Relaxed structures: HfZr2TiO8

In HfZr2TiO8, every O atom was replaced by S or Se. Each began in the structure of HfZr2TiO8, and the atoms and the lattice relaxed within its symmetry.

HfZr2TiS8 (P-4m2), unstable to distortion according to a learned potential, relaxed in PBE (VASP):
{"group": "P-4m2", "cell": {"a": 4.36, "c": 12.704}, "sites": [["Hf", "1d", 0, 0, 0.5], ["S", "2g", 0, 0.5, 0.1451], ["S", "2g", 0, 0.5, 0.3998], ["S", "2g", 0, 0.5, 0.6513], ["S", "2g", 0, 0.5, 0.908], ["Ti", "1a", 0, 0, 0], ["Zr", "2f", 0.5, 0.5, 0.2467]]}
